Triclinic Hf2Se4BrCl3 from first principles

This crystal was modelled from ZrSe2Cl2 (P-1) by replacing Zr by Hf, then replacing 25% of the Cl by Br in an ordered pattern.

r2SCAN+D3(BJ): meta-GGA DFT, gave the structure
HSE06+D3(BJ): hybrid DFT, relaxed for itself
rVV10: plane-wave DFT, relaxed for itself

Computing times, on virtual CPUs of a shared Intel Xeon server
Method | k-points | One run
r2SCAN+D3(BJ) | 5×5×4 | 4.9 min on 1 CPU
rVV10 | 5×5×4 | 3.4 min on 1 CPU
RS-DDH | 3×3×3 | 2.3 min on 2 CPUs
HSE06+D3(BJ) | 3×3×2 | 3.7 min on 1 CPU
One run is the wall time to compute the 10-atom cell from scratch, at fixed geometry with those k-points, plus any analysis of its bands, orbitals and charges, which differs between methods. One run of RS-DDH leaves out the run for its permittivity. Semilocal runs correct the energies, forces and stresses of HSE06+D3(BJ) for a coarse k-mesh, and a single run's time leaves them out.

The formation energy's elemental references include the Br2 molecule. HSE06+D3(BJ): In tests on layered crystals, this functional made a layer's own lattice about 1% too small, and put the layers about 3% too close. The HSE06+D3(BJ) k-mesh is coarse, which can put its gap about 0.05 eV off.

Property | Method and value
Band gap (eV) | r2SCAN+D3(BJ) gives 1.66, HSE06+D3(BJ) gives 2.19, rVV10 gives 1.22
Formation energy (eV/atom) | r2SCAN+D3(BJ) gives −1.481, HSE06+D3(BJ) gives −1.440, rVV10 gives −1.322
Volume per atom (Å³) | r2SCAN+D3(BJ) gives 25.74, HSE06+D3(BJ) gives 24.53, rVV10 gives 26.08
Bulk modulus (GPa) | rVV10 gives 28

In r2SCAN+D3(BJ) the gap is indirect; the valence edge is mainly Se p; the conduction edge is mainly Se p and Hf d.

At 0 K, r2SCAN+D3(BJ) finds no imaginary vibration at the zone centre.

The crystal is triclinic (P1). Its primitive cell in POSCAR format:
Hf2Se4BrCl3
1.0
6.501 0.046 0.1327
3.2895 6.1123 -0.1
2.7903 1.5014 6.5176
Br Cl Se Hf
1 3 4 2
Direct
0.1929 0.9797 0.7508
0.8278 0.0169 0.2235
0.3917 0.8857 0.2273
0.6058 0.1185 0.779
0.1032 0.571 0.674
0.8876 0.4302 0.3318
0.2528 0.472 0.1253
0.7411 0.5259 0.8837
0.143 0.2135 0.0029
0.8541 0.7865 0.0017